Relaxed structures: Co2PtCuAl2

In Co2PtCuAl2, every Co atom was replaced by Ni or Ru. Each began in the structure of Co2PtCuAl2, and the atoms and the lattice relaxed within its symmetry.

Ru2PtCuAl2 (P-4m2), held on the lattice of Co2PtCuAl2, relaxed in PBEsol (VASP):
{"group": "P-4m2", "cell": {"a": 4.137, "c": 5.3}, "sites": [["Al", "2g", 0, 0.5, 0.2579], ["Cu", "1d", 0, 0, 0.5], ["Pt", "1a", 0, 0, 0], ["Ru", "2g", 0, 0.5, 0.7294]]}
